Relaxed structures: CaAu6Ga2

One point defect at a time was put into CaAu6Ga2: Ga vacancy; Ca-on-Ga antisite; Ga interstitial. The perfect cell has 27 atoms. Its lattice was held, and the atoms relaxed.

CaAu6Ga2 (P-31m), relaxed in r2SCAN (VASP):
{"group": "P-31m", "cell": {"a": 5.663, "c": 6.927}, "sites": [["Au", "6k", 0, 0.4997, 0.7956], ["Ca", "1a", 0, 0, 0], ["Ga", "2d", "1/3", "2/3", 0.5]]}

CaAu6Ga2 (P-31m), relaxed in PBEsol (VASP):
{"group": "P-31m", "cell": {"a": 5.596, "c": 6.915}, "sites": [["Au", "6k", 0, 0.4996, 0.7975], ["Ca", "1a", 0, 0, 0], ["Ga", "2d", "1/3", "2/3", 0.5]]}

A neutral Ga vacancy in CaAu6Ga2 (P-31m), 27-atom cell, relaxed in r2SCAN (VASP):
{"group": "R32", "cell": {"a": 9.808, "c": 20.782}, "sites": [["Au", "18f", 0.0001, 0.1617, 0.8994], ["Au", "18f", 0.0025, 0.1699, 0.5686], ["Au", "18f", 0.0033, 0.1703, 0.7611], ["Ca", "9e", 0, 0.6665, 0.5], ["Ga", "6c", 0, 0, 0.335], ["Ga", "9d", 0, 0.3112, 0]]}

A neutral Ga vacancy in CaAu6Ga2 (P-31m), 27-atom cell, relaxed in PBEsol (VASP):
{"group": "R32", "cell": {"a": 9.693, "c": 20.746}, "sites": [["Au", "18f", 0.0004, 0.1624, 0.8992], ["Au", "18f", 0.002, 0.1693, 0.5678], ["Au", "18f", 0.0027, 0.1697, 0.7626], ["Ca", "9e", 0, 0.6664, 0.5], ["Ga", "6c", 0, 0, 0.3347], ["Ga", "9d", 0, 0.3142, 0]]}

A neutral Ca-on-Ga antisite in CaAu6Ga2 (P-31m), 27-atom cell, relaxed in r2SCAN (VASP):
{"group": "R32", "cell": {"a": 9.808, "c": 20.782}, "sites": [["Au", "18f", 0.0002, 0.1669, 0.7576], ["Au", "18f", 0.0006, 0.1685, 0.432], ["Au", "18f", 0.0015, 0.1712, 0.8907], ["Ca", "3a", 0, 0, 0], ["Ca", "9e", 0, 0.6692, 0.5], ["Ga", "6c", 0, 0, 0.3376], ["Ga", "9d", 0, 0.3148, 0]]}

A neutral Ca-on-Ga antisite in CaAu6Ga2 (P-31m), 27-atom cell, relaxed in PBEsol (VASP):
{"group": "R32", "cell": {"a": 9.693, "c": 20.746}, "sites": [["Au", "18f", 0.0004, 0.1668, 0.7587], ["Au", "18f", 0.0006, 0.1683, 0.4327], ["Au", "18f", 0.0017, 0.1709, 0.8909], ["Ca", "3a", 0, 0, 0], ["Ca", "9e", 0, 0.669, 0.5], ["Ga", "6c", 0, 0, 0.3374], ["Ga", "9d", 0, 0.3167, 0]]}

A neutral Ga interstitial in CaAu6Ga2 (P-31m), 27-atom cell, relaxed in r2SCAN (VASP):
{"group": "R-3m", "cell": {"a": 9.808, "c": 20.782}, "sites": [["Au", "18h", 0.0003, 0.5001, 0.7376], ["Au", "18h", 0.001, 0.5005, 0.3978], ["Au", "18h", 0.0016, 0.5008, 0.931], ["Ca", "3a", 0, 0, 0], ["Ca", "6c", 0, 0, 0.3331], ["Ga", "3b", 0, 0, 0.5], ["Ga", "18g", 0, 0.3452, 0.5]]}

A neutral Ga interstitial in CaAu6Ga2 (P-31m), 27-atom cell, relaxed in PBEsol (VASP):
{"group": "R-3m", "cell": {"a": 9.693, "c": 20.746}, "sites": [["Au", "18h", 0.0001, 0.5001, 0.9321], ["Au", "18h", 0.0003, 0.5001, 0.2644], ["Au", "18h", 0.0003, 0.5001, 0.3989], ["Ca", "3a", 0, 0, 0], ["Ca", "6c", 0, 0, 0.3317], ["Ga", "3b", 0, 0, 0.5], ["Ga", "18g", 0, 0.3406, 0.5]]}
